Ir2Si3 (P-3m1)

This crystal was derived from Pt2Si3 (P-3m1; itself made from Pt2Al3 by substitution) by replacing Pt by Ir.

We optimised the atoms and lattice with plane-wave PBE in VASP, keeping the symmetry. For comparison we relaxed it with the machine-learned potential SevenNet-l3i5.

Computing times, on virtual CPUs of a shared server
Method | k-points | Work | Runs | Total CPU time
PBE (VASP) | 11×11×7 | 5 cells of 5 atoms, relaxed | 27 | 17 min
LAK (VASP) | 11×11×7 | 5 cells of 5 atoms, fixed geometry | 13 | 36 min
SevenNet-l3i5 | n/a | 5 cells of 5 atoms, relaxed, some with phonons and elastic constants | 79 | 0.5 min
This crystal was computed as one of a series. A total includes any relaxation, mostly from another method's geometry, and further runs for band edges, spin states, other properties or references, whose cells and meshes can differ.

The density of states is a broadened average over interpolated bands, and can be 20% or more from the value at the Fermi level itself.

Method | Formation energy (eV/atom) | Volume per atom (Å³) | Density of states at E_F (states/eV per atom)
PBE | −0.446 | 14.85 | 0.23
SevenNet-l3i5 | −0.492 | 15.14 | n/a

It has no band gap in PBE, and the states at the Fermi level are mainly Ir d, Si s and Si p.

At 0 K, SevenNet-l3i5 finds almost no stiffness against one strain.

The crystal is trigonal (P-3m1). Its primitive cell in extended XYZ format, in Å:
5
Lattice="4.0541 0 0 -2.027 3.5109 0 0 0 5.216" pbc="T T T"
Si 0 0 0
Si 0 2.341 3.33
Si 2.027 1.17 1.886
Ir 0 2.341 0.915
Ir 2.027 1.17 4.301